Relaxed structures: AgInCuSn

Shear strain was applied to AgInCuSn between [100] and [010]. The strain is the decrease of the right angle between them, in hundredths of a radian. Indices refer to the conventional cell of the ordered crystal (Pmn21). Only the atoms relaxed in the strained cells.

AgInCuSn (Pmn21), relaxed in r2SCAN (VASP):
{"group": "Pmn2_1", "cell": {"a": 4.15, "b": 5.419, "c": 7.291}, "sites": [["Ag", "2a", 0, 0.2666, 0.2433], ["Cu", "2a", 0, 0.0487, 0.749], ["In", "2a", 0, 0.727, 0.4615], ["Sn", "2a", 0, 0.7477, 0.0463]]}

AgInCuSn (Pmn21), relaxed in LDA (SIESTA):
{"group": "Pmn2_1", "cell": {"a": 4.101, "b": 5.275, "c": 7.131}, "sites": [["Ag", "2a", 0, 0.2507, 0.2452], ["Cu", "2a", 0, 0.0645, 0.7507], ["In", "2a", 0, 0.7254, 0.4641], ["Sn", "2a", 0, 0.7337, 0.04]]}

AgInCuSn (Pmn21), +1.2% shear strain between [100] and [010], relaxed in PBEsol (VASP):
{"group": "P2_1", "cell": {"a": 4.11, "b": 7.242, "c": 5.339, "beta": 90.69}, "sites": [["Ag", "2a", 0.2464, 0.7454, 0.7391], ["Cu", "2a", 0.2494, 0.2494, 0.9419], ["In", "2a", 0.2524, 0.9631, 0.2719], ["Sn", "2a", 0.2523, 0.5421, 0.2589]]}

AgInCuSn (Pmn21), +1.2% shear strain between [100] and [010], relaxed in LDA (SIESTA):
{"group": "P2_1", "cell": {"a": 4.101, "b": 7.131, "c": 5.274, "beta": 90.69}, "sites": [["Ag", "2a", 0.2465, 0.7452, 0.7493], ["Cu", "2a", 0.2497, 0.2507, 0.9354], ["In", "2a", 0.2522, 0.9641, 0.2745], ["Sn", "2a", 0.252, 0.54, 0.2663]]}

AgInCuSn (Pmn21), +2.4% shear strain between [100] and [010], relaxed in PBEsol (VASP):
{"group": "P2_1", "cell": {"a": 4.11, "b": 7.242, "c": 5.34, "beta": 91.38}, "sites": [["Ag", "2a", 0.2428, 0.7454, 0.7389], ["Cu", "2a", 0.249, 0.2495, 0.9419], ["In", "2a", 0.2547, 0.963, 0.2716], ["Sn", "2a", 0.2546, 0.5422, 0.2587]]}

AgInCuSn (Pmn21), +2.4% shear strain between [100] and [010], relaxed in LDA (SIESTA):
{"group": "P2_1", "cell": {"a": 4.101, "b": 7.131, "c": 5.275, "beta": 91.38}, "sites": [["Ag", "2a", 0.2431, 0.7452, 0.7491], ["Cu", "2a", 0.2493, 0.2508, 0.9354], ["In", "2a", 0.2544, 0.964, 0.2742], ["Sn", "2a", 0.2542, 0.54, 0.2662]]}

AgInCuSn (Pmn21), +3.6% shear strain between [100] and [010], relaxed in PBEsol (VASP):
{"group": "P2_1", "cell": {"a": 4.11, "b": 7.242, "c": 5.34, "beta": 92.06}, "sites": [["Ag", "2a", 0.239, 0.7454, 0.7385], ["Cu", "2a", 0.2486, 0.2495, 0.9419], ["In", "2a", 0.2572, 0.9629, 0.2711], ["Sn", "2a", 0.257, 0.5422, 0.2584]]}

AgInCuSn (Pmn21), +3.6% shear strain between [100] and [010], relaxed in r2SCAN (VASP):
{"group": "P2_1", "cell": {"a": 4.151, "b": 7.291, "c": 5.42, "beta": 92.06}, "sites": [["Ag", "2a", 0.2378, 0.7433, 0.7324], ["Cu", "2a", 0.2477, 0.2492, 0.9512], ["In", "2a", 0.2593, 0.9612, 0.2715], ["Sn", "2a", 0.2586, 0.5463, 0.2517]]}

AgInCuSn (Pmn21), +3.6% shear strain between [100] and [010], relaxed in LDA (SIESTA):
{"group": "P2_1", "cell": {"a": 4.102, "b": 7.131, "c": 5.275, "beta": 92.06}, "sites": [["Ag", "2a", 0.2397, 0.7452, 0.7488], ["Cu", "2a", 0.249, 0.2508, 0.9351], ["In", "2a", 0.2566, 0.964, 0.2737], ["Sn", "2a", 0.2565, 0.54, 0.266]]}
